Relaxed structures: Se

Shear strain was applied to pure Se between [11-20] and [0001]. The strain is the decrease of the right angle between them, in hundredths of a radian. Only the atoms relaxed in the strained cells.

Se (P3121), relaxed in SCAN+rVV10 (VASP) (doubtful: it relaxed to a cell whose proportions differ from the given one's by over 8%):
{"group": "P3_121", "cell": {"a": 4.306, "c": 5.033}, "sites": [["Se", "3a", 0, 0.2277, "2/3"]]}

Se (P3121), +1.5% shear strain between [11-20] and [0001], relaxed in HSE06+D3 (VASP) (doubtful: two programs disagree under rev-vdW-DF2):
3
Lattice="2.2866 0.0146 3.9605 2.2866 0.0146 -3.9605 0.0431 4.9002 0" pbc="T T T"
Se 2.786 1.646 -3.118
Se 0.519 3.264 -0.846
Se 3.598 0.034 0.003

Se (P3121), +1.5% shear strain between [11-20] and [0001], relaxed in SCAN+rVV10 (VASP) (doubtful: it relaxed to a cell whose proportions differ from the given one's by over 8%):
3
Lattice="2.1535 0.015 3.73 2.1535 0.015 -3.73 0.0406 5.0322 0" pbc="T T T"
Se 2.653 1.69 -2.884
Se 0.522 3.353 -0.851
Se 3.326 0.034 0.005

Se (P3121), +3% shear strain between [11-20] and [0001], relaxed in HSE06+D3 (VASP) (doubtful: two programs disagree under rev-vdW-DF2):
3
Lattice="2.2866 0.0293 3.9605 2.2866 0.0293 -3.9605 0.0862 4.9002 0" pbc="T T T"
Se 2.797 1.657 -3.12
Se 0.55 3.261 -0.847
Se 3.599 0.07 0.007

Se (P3121), +3% shear strain between [11-20] and [0001], relaxed in rev-vdW-DF2 (VASP) (doubtful: two programs disagree under rev-vdW-DF2):
3
Lattice="2.0563 0.0308 3.5616 2.0563 0.0308 -3.5616 0.0775 5.165 0" pbc="T T T"
Se 2.577 1.751 -2.69
Se 0.569 3.441 -0.884
Se 3.1 0.065 0.013

Se (P3121), +3% shear strain between [11-20] and [0001], relaxed in r2SCAN+D3(BJ) (VASP) (doubtful: two programs disagree under rev-vdW-DF2):
3
Lattice="2.1582 0.03 3.738 2.1582 0.03 -3.738 0.0813 5.0215 0" pbc="T T T"
Se 2.666 1.7 -2.894
Se 0.552 3.343 -0.854
Se 3.337 0.068 0.01

Se (P3121), +3% shear strain between [11-20] and [0001], relaxed in SCAN+rVV10 (VASP) (doubtful: it relaxed to a cell whose proportions differ from the given one's by over 8%):
3
Lattice="2.1535 0.0301 3.73 2.1535 0.0301 -3.73 0.0811 5.0322 0" pbc="T T T"
Se 2.662 1.704 -2.886
Se 0.552 3.351 -0.854
Se 3.327 0.067 0.01

Se (P3121), +4.5% shear strain between [11-20] and [0001], relaxed in HSE06+D3 (VASP) (doubtful: two programs disagree under rev-vdW-DF2):
3
Lattice="2.2866 0.0439 3.9605 2.2866 0.0439 -3.9605 0.1292 4.9002 0" pbc="T T T"
Se 2.808 1.67 -3.121
Se 0.582 3.258 -0.849
Se 3.6 0.104 0.01

Se (P3121), +4.5% shear strain between [11-20] and [0001], relaxed in rev-vdW-DF2 (VASP) (doubtful: two programs disagree under rev-vdW-DF2):
3
Lattice="2.0563 0.0463 3.5616 2.0563 0.0463 -3.5616 0.1162 5.165 0" pbc="T T T"
Se 2.584 1.766 -2.694
Se 0.6 3.44 -0.888
Se 3.102 0.098 0.02

Se (P3121), +4.5% shear strain between [11-20] and [0001], relaxed in r2SCAN+D3(BJ) (VASP) (doubtful: two programs disagree under rev-vdW-DF2):
3
Lattice="2.1582 0.045 3.738 2.1582 0.045 -3.738 0.122 5.0215 0" pbc="T T T"
Se 2.675 1.714 -2.897
Se 0.583 3.341 -0.856
Se 3.338 0.101 0.015

Se (P3121), +4.5% shear strain between [11-20] and [0001], relaxed in SCAN+rVV10 (VASP) (doubtful: it relaxed to a cell whose proportions differ from the given one's by over 8%):
3
Lattice="2.1535 0.0451 3.73 2.1535 0.0451 -3.73 0.1217 5.0322 0" pbc="T T T"
Se 2.671 1.718 -2.888
Se 0.583 3.348 -0.857
Se 3.328 0.101 0.015
